Relaxed structures: TiNbCo2Cu

In TiNbCo2Cu, every Co atom was replaced by Ni or Rh. Each began in the structure of TiNbCo2Cu, and the atoms and the lattice relaxed within its symmetry.

TiNbCo2Cu (Ama2), relaxed in GAM (VASP):
{"group": "Ama2", "cell": {"a": 5.912, "b": 9.688, "c": 9.657}, "sites": [["Co", "4a", 0, 0, 0.1371], ["Co", "4a", 0, 0, 0.8744], ["Co", "8c", 0.0099, 0.1313, 0.4986], ["Cu", "8c", 0.0002, 0.2482, 0.7526], ["Nb", "4b", 0.25, 0.1713, 0.0058], ["Nb", "4b", 0.25, 0.4971, 0.1703], ["Ti", "4b", 0.25, 0.334, 0.5059], ["Ti", "4b", 0.25, 0.4963, 0.8337]]}

TiNbCo2Cu (Ama2), relaxed in r2SCAN+rVV10 (our DFT code):
{"group": "Ama2", "cell": {"a": 5.845, "b": 9.55, "c": 9.532}, "sites": [["Co", "4a", 0, 0, 0.1382], ["Co", "4a", 0, 0, 0.8709], ["Co", "8c", 0.0094, 0.1337, 0.4996], ["Cu", "8c", 0, 0.2503, 0.253], ["Nb", "4b", 0.25, 0.171, 0.0059], ["Nb", "4b", 0.25, 0.4978, 0.1705], ["Ti", "4b", 0.25, 0.333, 0.5059], ["Ti", "4b", 0.25, 0.4972, 0.8328]]}

TiNbCo2Cu (Ama2), relaxed in HSE06 (our DFT code):
{"group": "Ama2", "cell": {"a": 5.734, "b": 9.679, "c": 9.663}, "sites": [["Co", "4a", 0, 0, 0.1372], ["Co", "4a", 0, 0, 0.8712], ["Co", "8c", 0.0046, 0.133, 0.5005], ["Cu", "8c", 0.0003, 0.2506, 0.2529], ["Nb", "4b", 0.25, 0.1666, 0.0055], ["Nb", "4b", 0.25, 0.4995, 0.1677], ["Ti", "4b", 0.25, 0.0001, 0.3356], ["Ti", "4b", 0.25, 0.3345, 0.5056]]}

TiNbNi2Cu (Ama2), unstable to distortion according to a learned potential, relaxed in PBEsol (our DFT code):
{"group": "Ama2", "cell": {"a": 6.12, "b": 9.371, "c": 9.377}, "sites": [["Cu", "8c", 0.002, 0.2496, 0.753], ["Nb", "4b", 0.25, 0.1814, 0.0048], ["Nb", "4b", 0.25, 0.491, 0.1751], ["Ni", "4a", 0, 0, 0.1328], ["Ni", "4a", 0, 0, 0.8768], ["Ni", "8c", 0.0269, 0.1279, 0.5001], ["Ti", "4b", 0.25, 0.3329, 0.5057], ["Ti", "4b", 0.25, 0.4907, 0.8283]]}

TiNbNi2Cu (Ama2), unstable to distortion according to a learned potential, relaxed in GAM (VASP):
{"group": "Ama2", "cell": {"a": 6.095, "b": 9.638, "c": 9.643}, "sites": [["Cu", "8c", 0.0005, 0.2488, 0.7528], ["Nb", "4b", 0.25, 0.1781, 0.0051], ["Nb", "4b", 0.25, 0.4941, 0.1746], ["Ni", "4a", 0, 0, 0.1318], ["Ni", "4a", 0, 0, 0.8799], ["Ni", "8c", 0.0184, 0.126, 0.4992], ["Ti", "4b", 0.25, 0.3318, 0.5048], ["Ti", "4b", 0.25, 0.4933, 0.8293]]}

TiNbNi2Cu (Ama2), unstable to distortion according to a learned potential, relaxed in r2SCAN+rVV10 (our DFT code):
{"group": "Ama2", "cell": {"a": 6.142, "b": 9.389, "c": 9.389}, "sites": [["Cu", "8c", 0.0024, 0.2499, 0.7531], ["Nb", "4b", 0.25, 0.1812, 0.0049], ["Nb", "4b", 0.25, 0.4908, 0.1749], ["Ni", "4a", 0, 0, 0.1328], ["Ni", "4a", 0, 0, 0.8762], ["Ni", "8c", 0.0276, 0.1281, 0.5002], ["Ti", "4b", 0.25, 0.3327, 0.5058], ["Ti", "4b", 0.25, 0.4905, 0.8285]]}

TiNbNi2Cu (Ama2), unstable to distortion according to a learned potential, relaxed in HSE06 (our DFT code):
{"group": "Ama2", "cell": {"a": 5.998, "b": 9.537, "c": 9.547}, "sites": [["Cu", "8c", 0.0007, 0.251, 0.7531], ["Nb", "4b", 0.25, 0.1788, 0.0058], ["Nb", "4b", 0.25, 0.495, 0.1749], ["Ni", "4a", 0, 0, 0.1318], ["Ni", "4a", 0, 0, 0.8763], ["Ni", "8c", 0.019, 0.1277, 0.5008], ["Ti", "4b", 0.25, 0.3318, 0.5047], ["Ti", "4b", 0.25, 0.4957, 0.8282]]}

TiNbRh2Cu (Ama2), relaxed in PBEsol (our DFT code):
{"group": "Ama2", "cell": {"a": 5.882, "b": 10.187, "c": 10.183}, "sites": [["Cu", "8c", 0.0053, 0.2529, 0.2512], ["Nb", "4b", 0.25, 0.1699, 0.0073], ["Nb", "4b", 0.25, 0.4914, 0.1671], ["Rh", "4a", 0, 0, 0.1435], ["Rh", "4a", 0, 0, 0.8708], ["Rh", "8c", 0.011, 0.1367, 0.4979], ["Ti", "4b", 0.25, 0.338, 0.5064], ["Ti", "4b", 0.25, 0.4888, 0.8361]]}

TiNbRh2Cu (Ama2), relaxed in GAM (VASP):
{"group": "Ama2", "cell": {"a": 5.959, "b": 10.382, "c": 10.354}, "sites": [["Cu", "8c", 0.0001, 0.2554, 0.2502], ["Nb", "4b", 0.25, 0.1706, 0.006], ["Nb", "4b", 0.25, 0.4961, 0.1685], ["Rh", "4a", 0, 0, 0.1431], ["Rh", "4a", 0, 0, 0.8743], ["Rh", "8c", 0.0084, 0.1347, 0.4964], ["Ti", "4b", 0.25, 0.3357, 0.5093], ["Ti", "4b", 0.25, 0.491, 0.8351]]}

TiNbRh2Cu (Ama2), relaxed in r2SCAN+rVV10 (our DFT code):
{"group": "Ama2", "cell": {"a": 5.948, "b": 10.182, "c": 10.177}, "sites": [["Cu", "8c", 0.0147, 0.2514, 0.252], ["Nb", "4b", 0.25, 0.1701, 0.0098], ["Nb", "4b", 0.25, 0.4877, 0.1671], ["Rh", "4a", 0, 0, 0.1432], ["Rh", "4a", 0, 0, 0.869], ["Rh", "8c", 0.0123, 0.137, 0.4986], ["Ti", "4b", 0.25, 0.3381, 0.5032], ["Ti", "4b", 0.25, 0.4915, 0.8362]]}

TiNbRh2Cu (Ama2), relaxed in HSE06 (our DFT code):
{"group": "Ama2", "cell": {"a": 5.877, "b": 10.279, "c": 10.272}, "sites": [["Cu", "8c", 0.0005, 0.2509, 0.2519], ["Nb", "4b", 0.25, 0.1656, 0.0049], ["Nb", "4b", 0.25, 0.4976, 0.1655], ["Rh", "4a", 0, 0, 0.1424], ["Rh", "4a", 0, 0, 0.8678], ["Rh", "8c", 0.0051, 0.1374, 0.5009], ["Ti", "4b", 0.25, 0.3378, 0.5059], ["Ti", "4b", 0.25, 0.4964, 0.8376]]}

TiNbRh2Cu (Ama2), held on the lattice of TiNbCo2Cu, relaxed in r2SCAN (our DFT code):
{"group": "Ama2", "cell": {"a": 5.853, "b": 9.588, "c": 9.57}, "sites": [["Cu", "8c", 0.0016, 0.2446, 0.7493], ["Nb", "4b", 0.25, 0.1759, 0.0074], ["Nb", "4b", 0.25, 0.4875, 0.1699], ["Rh", "4a", 0, 0, 0.1477], ["Rh", "4a", 0, 0, 0.8719], ["Rh", "8c", 0.0223, 0.1371, 0.4939], ["Ti", "4b", 0.25, 0.3384, 0.5116], ["Ti", "4b", 0.25, 0.4752, 0.8346]]}

TiNbRh2Cu (Ama2), held on the lattice of TiNbCo2Cu, relaxed in PBEsol (our DFT code):
{"group": "Ama2", "cell": {"a": 5.889, "b": 9.476, "c": 9.458}, "sites": [["Cu", "8c", 0.0033, 0.2432, 0.7484], ["Nb", "4b", 0.25, 0.1775, 0.0079], ["Nb", "4b", 0.25, 0.4857, 0.1698], ["Rh", "4a", 0, 0, 0.1493], ["Rh", "4a", 0, 0, 0.8726], ["Rh", "8c", 0.0264, 0.137, 0.4926], ["Ti", "4b", 0.25, 0.3396, 0.5125], ["Ti", "4b", 0.25, 0.4696, 0.8352]]}

TiNbRh2Cu (Ama2), held on the lattice of TiNbCo2Cu, relaxed in GAM (VASP):
{"group": "Ama2", "cell": {"a": 5.911, "b": 9.686, "c": 9.657}, "sites": [["Cu", "8c", 0.0002, 0.2573, 0.2484], ["Nb", "4b", 0.25, 0.1762, 0.0063], ["Nb", "4b", 0.25, 0.4921, 0.1706], ["Rh", "4a", 0, 0, 0.1479], ["Rh", "4a", 0, 0, 0.8755], ["Rh", "8c", 0.0205, 0.1356, 0.4919], ["Ti", "4b", 0.25, 0.3368, 0.5143], ["Ti", "4b", 0.25, 0.4768, 0.8343]]}

TiNbRh2Cu (Ama2), held on the lattice of TiNbCo2Cu, relaxed in r2SCAN+rVV10 (our DFT code):
{"group": "Ama2", "cell": {"a": 5.846, "b": 9.549, "c": 9.531}, "sites": [["Cu", "8c", 0.0023, 0.2442, 0.7491], ["Nb", "4b", 0.25, 0.1763, 0.0074], ["Nb", "4b", 0.25, 0.4874, 0.17], ["Rh", "4a", 0, 0, 0.148], ["Rh", "4a", 0, 0, 0.8722], ["Rh", "8c", 0.023, 0.137, 0.4935], ["Ti", "4b", 0.25, 0.3385, 0.5121], ["Ti", "4b", 0.25, 0.474, 0.8346]]}

TiNbRh2Cu (Ama2), held on the lattice of TiNbCo2Cu, relaxed in HSE06 (our DFT code):
{"group": "Ama2", "cell": {"a": 5.734, "b": 9.679, "c": 9.663}, "sites": [["Cu", "8c", 0.0007, 0.2537, 0.2505], ["Nb", "4b", 0.25, 0.1723, 0.006], ["Nb", "4b", 0.25, 0.4925, 0.1691], ["Rh", "4a", 0, 0, 0.1456], ["Rh", "4a", 0, 0, 0.8705], ["Rh", "8c", 0.0143, 0.1374, 0.496], ["Ti", "4b", 0.25, 0.3373, 0.5101], ["Ti", "4b", 0.25, 0.4849, 0.8354]]}
